Relaxed structures: Ga3AlP4

In Ga3AlP4, one Ga atom in 12 (site 2 of 2) was replaced by In, Sn or Pb. All runs used one cell of 32 atoms, in which the atoms and the lattice relaxed.

Ga3AlP4 (Amm2), relaxed in PBE:
{"group": "Amm2", "cell": {"a": 3.897, "b": 7.788, "c": 11.006}, "sites": [["Al", "2b", 0.5, 0, 0.4997], ["Ga", "2b", 0.5, 0, 0.0001], ["Ga", "4d", 0, 0.2499, 0.25], ["P", "2a", 0, 0, 0.3756], ["P", "2a", 0, 0, 0.8751], ["P", "4e", 0.5, 0.2494, 0.6248]]}

In substituting for Ga (site 2 of 2) in Ga3AlP4 (Amm2), 1 in 12, relaxed in PBE:
{"group": "Cmm2", "cell": {"a": 7.833, "b": 15.65, "c": 11.063}, "sites": [["Al", "2a", 0, 0, 0.501], ["Al", "2b", 0, 0.5, 0.5001], ["Al", "4e", 0, 0.2481, 0.0002], ["Ga", "2a", 0, 0, 0.0004], ["Ga", "4e", 0, 0.2517, 0.4996], ["Ga", "8f", 0.2475, 0.1261, 0.2524], ["Ga", "8f", 0.2477, 0.126, 0.7478], ["In", "2b", 0, 0.5, 0.9993], ["P", "4c", 0.25, 0.25, 0.1246], ["P", "4c", 0.25, 0.25, 0.6226], ["P", "4d", 0.2382, 0, 0.1324], ["P", "4d", 0.2498, 0.5, 0.6244], ["P", "4e", 0, 0.1242, 0.8752], ["P", "4e", 0, 0.126, 0.3784], ["P", "4e", 0, 0.3674, 0.8676], ["P", "4e", 0, 0.3759, 0.3745]]}

Sn substituting for Ga (site 2 of 2) in Ga3AlP4 (Amm2), 1 in 12, relaxed in PBE:
{"group": "Cmm2", "cell": {"a": 7.917, "b": 15.636, "c": 11.006}, "sites": [["Al", "2a", 0, 0, 0.5004], ["Al", "2b", 0, 0.5, 0.4993], ["Al", "4e", 0, 0.2483, 0.001], ["Ga", "2a", 0, 0, 0.9957], ["Ga", "4e", 0, 0.252, 0.5009], ["Ga", "8f", 0.2465, 0.1271, 0.2538], ["Ga", "8f", 0.2469, 0.1255, 0.7474], ["P", "4c", 0.25, 0.25, 0.1234], ["P", "4c", 0.25, 0.25, 0.6228], ["P", "4d", 0.2275, 0, 0.1336], ["P", "4d", 0.2497, 0.5, 0.6227], ["P", "4e", 0, 0.1252, 0.8736], ["P", "4e", 0, 0.1264, 0.3783], ["P", "4e", 0, 0.3683, 0.867], ["P", "4e", 0, 0.3759, 0.3732], ["Sn", "2b", 0, 0.5, 0.0072]]}

Pb substituting for Ga (site 2 of 2) in Ga3AlP4 (Amm2), 1 in 12, relaxed in PBE:
{"group": "Cmm2", "cell": {"a": 7.86, "b": 15.722, "c": 11.118}, "sites": [["Al", "2a", 0, 0, 0.5009], ["Al", "2b", 0, 0.5, 0.4995], ["Al", "4e", 0, 0.2469, 0.9999], ["Ga", "2a", 0, 0, 0.9971], ["Ga", "4e", 0, 0.2534, 0.4999], ["Ga", "8f", 0.2451, 0.1271, 0.2543], ["Ga", "8f", 0.2462, 0.1268, 0.7458], ["P", "4c", 0.25, 0.25, 0.1245], ["P", "4c", 0.25, 0.25, 0.6212], ["P", "4d", 0.2215, 0, 0.1399], ["P", "4d", 0.2496, 0.5, 0.6241], ["P", "4e", 0, 0.1241, 0.8744], ["P", "4e", 0, 0.1276, 0.3813], ["P", "4e", 0, 0.3609, 0.8609], ["P", "4e", 0, 0.3764, 0.3735], ["Pb", "2b", 0, 0.5, 0.0027]]}
